Relaxed structures: LiBaB3S6

Biaxial strain was applied to LiBaB3S6 in the (001) plane. Positive strain is tensile. The atoms and the rest of the lattice relaxed, so that the only stress is the imposed one.

LiBaB3S6 (Cc), relaxed in PBE (VASP):
{"group": "Cc", "cell": {"a": 15.207, "b": 8.904, "c": 8.49, "beta": 117.43}, "sites": [["B", "4a", 0.0193, 0.0019, 0.5542], ["B", "4a", 0.2984, 0.462, 0.4495], ["B", "4a", 0.4284, 0.1888, 0.4727], ["Ba", "4a", 0.2595, 0.1173, 0.0268], ["Li", "4a", 0.1023, 0.4016, 0.5712], ["S", "4a", 0.0417, 0.1999, 0.0603], ["S", "4a", 0.1247, 0.119, 0.6041], ["S", "4a", 0.1833, 0.4579, 0.9132], ["S", "4a", 0.3055, 0.2579, 0.4271], ["S", "4a", 0.4005, 0.4082, 0.9981], ["S", "4a", 0.4289, 0.0049, 0.9193]]}

LiBaB3S6 (Cc), +1% biaxial strain in the (001) plane, relaxed in PBE (VASP):
{"group": "Cc", "cell": {"a": 15.358, "b": 8.992, "c": 8.459, "beta": 118.37}, "sites": [["B", "4a", 0.0185, 0.0022, 0.5509], ["B", "4a", 0.2995, 0.4623, 0.4508], ["B", "4a", 0.4285, 0.191, 0.4754], ["Ba", "4a", 0.259, 0.1182, 0.0268], ["Li", "4a", 0.1021, 0.4018, 0.5692], ["S", "4a", 0.0408, 0.1977, 0.0566], ["S", "4a", 0.1232, 0.1182, 0.5987], ["S", "4a", 0.1852, 0.4581, 0.9151], ["S", "4a", 0.3066, 0.2597, 0.4314], ["S", "4a", 0.4006, 0.4088, 0.9966], ["S", "4a", 0.4286, 0.0017, 0.9249]]}

LiBaB3S6 (Cc), +2% biaxial strain in the (001) plane, relaxed in PBE (VASP):
{"group": "Cc", "cell": {"a": 15.511, "b": 9.081, "c": 8.442, "beta": 119.26}, "sites": [["B", "4a", 0.0177, 0.0022, 0.5482], ["B", "4a", 0.3006, 0.4627, 0.4519], ["B", "4a", 0.4284, 0.1933, 0.4775], ["Ba", "4a", 0.2584, 0.119, 0.0267], ["Li", "4a", 0.1018, 0.4025, 0.5674], ["S", "4a", 0.0398, 0.1959, 0.0531], ["S", "4a", 0.1217, 0.117, 0.5941], ["S", "4a", 0.1872, 0.4582, 0.9167], ["S", "4a", 0.3076, 0.2617, 0.4345], ["S", "4a", 0.4009, 0.4096, 0.9965], ["S", "4a", 0.4283, 0.0016, 0.4298]]}

LiBaB3S6 (Cc), +3% biaxial strain in the (001) plane, relaxed in PBE (VASP):
{"group": "Cc", "cell": {"a": 15.663, "b": 9.17, "c": 8.419, "beta": 120.06}, "sites": [["B", "4a", 0.017, 0.002, 0.5455], ["B", "4a", 0.3017, 0.4632, 0.4526], ["B", "4a", 0.4285, 0.1955, 0.48], ["Ba", "4a", 0.2578, 0.12, 0.0269], ["Li", "4a", 0.1016, 0.4037, 0.5653], ["S", "4a", 0.0387, 0.1945, 0.0506], ["S", "4a", 0.1202, 0.1156, 0.5901], ["S", "4a", 0.1892, 0.4581, 0.9176], ["S", "4a", 0.3088, 0.2637, 0.4384], ["S", "4a", 0.401, 0.4104, 0.9945], ["S", "4a", 0.4282, 0.0048, 0.4349]]}

LiBaB3S6 (Cc), +3% biaxial strain in the (001) plane, other dimensions held, relaxed in PBE (VASP):
{"group": "Cc", "cell": {"a": 15.663, "b": 9.17, "c": 8.559, "beta": 118.13}, "sites": [["B", "4a", 0.0176, 0.0017, 0.5517], ["B", "4a", 0.3019, 0.4654, 0.4499], ["B", "4a", 0.427, 0.1967, 0.4736], ["Ba", "4a", 0.2581, 0.1177, 0.0275], ["Li", "4a", 0.1015, 0.4055, 0.5681], ["S", "4a", 0.0375, 0.195, 0.0525], ["S", "4a", 0.1215, 0.1143, 0.6023], ["S", "4a", 0.1899, 0.4554, 0.9149], ["S", "4a", 0.3075, 0.2664, 0.4277], ["S", "4a", 0.4026, 0.4096, 0.0005], ["S", "4a", 0.4274, 0.0064, 0.4279]]}
